Crystal record: Pd4Au3Ag2Sn3 (P-3m1)

Pd4Au3Ag2Sn3 was modelled from Pd4Au3Ag2In3 (P-3m1; itself made from Pd2AuIn by substitution) by replacing In by Sn.

How was it computed?
VASP relaxed the cell in r2SCAN, with PBE PAW potentials (Pd, Ag, Sn_d, Au), a 450 eV cutoff, Gaussian smearing of 0.1 eV. A copy was also relaxed with PBEsol (VASP) and the machine-learned potential PET-OMat-S.

Computing times, on virtual CPUs of a shared Intel Xeon server
Method | k-points | One run
r2SCAN (VASP) | 8×8×3 | not given
r2SCAN (GPAW) | 8×8×3 | 31 min on 8 CPUs
PBEsol (VASP) | 8×8×3 | not given
MS2 (VASP) | 8×8×3 | not given
PET-OMat-S | n/a | under 1 s on 1 CPU
One run is the wall time to compute the 12-atom cell from scratch, at fixed geometry with those k-points, plus any analysis of its bands, orbitals and charges, which differs between methods.

A machine-learned potential finds that this structure, once disturbed, distorts and gains at least 16 meV per atom. The density of states is a broadened average over interpolated bands, and can be 20% or more from the value at the Fermi level itself.

Where are the atoms?
Trigonal, P-3m1 (No. 164), with a = 4.630 Å, c = 11.421 Å
Pd 2c (0, 0, 0.2489), 2d (2/3, 1/3, 0.4272)
Ag 2d (1/3, 2/3, 0.0747)
Sn 2d (2/3, 1/3, 0.1879), 1b (0, 0, 1/2)
Au 2d (1/3, 2/3, 0.3283), 1a (0, 0, 0)

What does the calculation predict?
Property | Method and value
Formation energy (eV/atom) | r2SCAN gives −0.229, PBEsol gives −0.277, PET-OMat-S gives −0.259
Volume per atom (Å³) | r2SCAN gives 17.67, PBEsol gives 17.15, PET-OMat-S gives 18.11
Bulk modulus (GPa) | PET-OMat-S gives 106
Density of states within 0.4 eV of E_F (states/eV per atom) | r2SCAN gives 0.38, PBEsol gives 0.40

It has no band gap in r2SCAN.

What is known of its stability?
At 0 K, PET-OMat-S finds it unstable, with imaginary vibration in a supercell of 48 atoms (down to 32i cm⁻¹).